Computed properties of ZrFe6Si5Ge (P-6m2)

ZrFe6Si5Ge was derived from ZrFe6Ge6 (P6/mmm) by replacing 83.3% of the Ge by Si in an ordered pattern.

The geometry is from PBEsol (GPAW, 550 eV cutoff) under symmetry constraints. Single-point runs followed with LDA (VASP). Values from the machine-learned potential MACE-MPA-0 follow a separate relaxation.

Computing times, on virtual CPUs of a shared Intel Xeon server
Method | k-points | One run
PBEsol (GPAW) | 7×7×4 | 88 s on 8 CPUs
LDA (VASP) | 7×7×4 | not given
TPSS (VASP) | 7×7×4 | not given
MACE-MPA-0 | n/a | under 1 s on 1 CPU
One run is the wall time to compute the 13-atom cell from scratch, at fixed geometry with those k-points, plus any analysis of its bands, orbitals and charges, which differs between methods.

Bulk ZrFe6Si5Ge was computed with parallel spins. At its relaxed geometry under PBEsol, one antiparallel start ends about 20 meV per magnetic atom lower, so the moment, gap and stability given are not the ground state's.

The crystal is hexagonal (P-6m2). Its primitive cell in POSCAR format:
ZrFe6Si5Ge
1.0
0 -4.2167 2.4345
0 4.2167 2.4345
-7.7585 0 0
Fe Si Ge Zr
6 5 1 1
Direct
0.0017 0.5009 0.2473
0.4991 0.9983 0.2473
0.4991 0.5009 0.2473
0.4991 0.9983 0.7527
0.4991 0.5009 0.7527
0.0017 0.5009 0.7527
0.6667 0.3333 0
0.3333 0.6667 0
0 0 0.3445
0.3333 0.6667 0.5
0 0 0.6555
0.6667 0.3333 0.5
0 0 0

Property | Method and value
Formation energy (eV/atom) | PBEsol gives −0.546, MACE-MPA-0 gives −0.443
Spin moment per atom (μB) | PBEsol gives 0.57, LDA gives 0.48
Volume per atom (Å³) | PBEsol gives 12.25, MACE-MPA-0 gives 12.55
Bulk modulus (GPa) | MACE-MPA-0 gives 164

It has no band gap in PBEsol, and the states at the Fermi level are mainly Fe d.

At 0 K, MACE-MPA-0 finds no imaginary vibration in a supercell of 52 atoms. Its PBEsol energy of mixing from ZrFe6Ge6 and ZrFe6Si6 in the P6/mmm structure is +7 meV/atom.